Relaxed structures: Si3Ge2Sn

In Si3Ge2Sn, one Ge atom in 12 (site 4 of 4) was replaced by P or As. All runs used one cell of 36 atoms, in which the atoms and the lattice relaxed.

P substituting for Ge (site 4 of 4) in Si3Ge2Sn (P3m1), 1 in 12, relaxed in PBEsol (GPAW):
{"group": "P31m", "cell": {"a": 6.982, "c": 19.667}, "sites": [["Ge", "2b", "1/3", "2/3", 0.8476], ["Ge", "3c", 0, 0.3296, 0.0082], ["Ge", "3c", 0, 0.3343, 0.4821], ["Ge", "3c", 0, 0.6645, 0.0488], ["P", "1a", 0, 0, 0.8488], ["Si", "1a", 0, 0, 0.205], ["Si", "1a", 0, 0, 0.3252], ["Si", "2b", "1/3", "2/3", 0.2059], ["Si", "2b", "1/3", "2/3", 0.3255], ["Si", "3c", 0, 0.3251, 0.8863], ["Si", "3c", 0, 0.3336, 0.3601], ["Si", "3c", 0, 0.6656, 0.1714], ["Si", "3c", 0, 0.6659, 0.6654], ["Sn", "1a", 0, 0, 0.7148], ["Sn", "2b", "1/3", "2/3", 0.7142], ["Sn", "3c", 0, 0.6684, 0.5344]]}

As substituting for Ge (site 4 of 4) in Si3Ge2Sn (P3m1), 1 in 12, relaxed in PBEsol (GPAW):
{"group": "P31m", "cell": {"a": 6.999, "c": 19.715}, "sites": [["As", "1a", 0, 0, 0.8477], ["Ge", "2b", "1/3", "2/3", 0.8475], ["Ge", "3c", 0, 0.3315, 0.0094], ["Ge", "3c", 0, 0.3335, 0.4816], ["Ge", "3c", 0, 0.6655, 0.0497], ["Si", "1a", 0, 0, 0.2057], ["Si", "1a", 0, 0, 0.3253], ["Si", "2b", "1/3", "2/3", 0.2061], ["Si", "2b", "1/3", "2/3", 0.3256], ["Si", "3c", 0, 0.3334, 0.3599], ["Si", "3c", 0, 0.3364, 0.8879], ["Si", "3c", 0, 0.6636, 0.6642], ["Si", "3c", 0, 0.6662, 0.1721], ["Sn", "1a", 0, 0, 0.7103], ["Sn", "2b", "1/3", "2/3", 0.7139], ["Sn", "3c", 0, 0.667, 0.5335]]}
